Relaxed structures: SnCl4

In SnCl4, every Sn atom was replaced by Ti or Zr. Each began in the structure of SnCl4, and the atoms and the lattice relaxed within its symmetry.

ZrCl4 (P2/c), held on the lattice of SnCl4, relaxed in PBE+D3(BJ) (VASP):
{"group": "P2/c", "cell": {"a": 6.348, "b": 7.264, "c": 6.219, "beta": 108.35}, "sites": [["Cl", "4g", 0.2435, 0.1298, 0.0181], ["Cl", "4g", 0.2713, 0.3891, 0.5054], ["Zr", "2f", 0.5, 0.3319, 0.25]]}
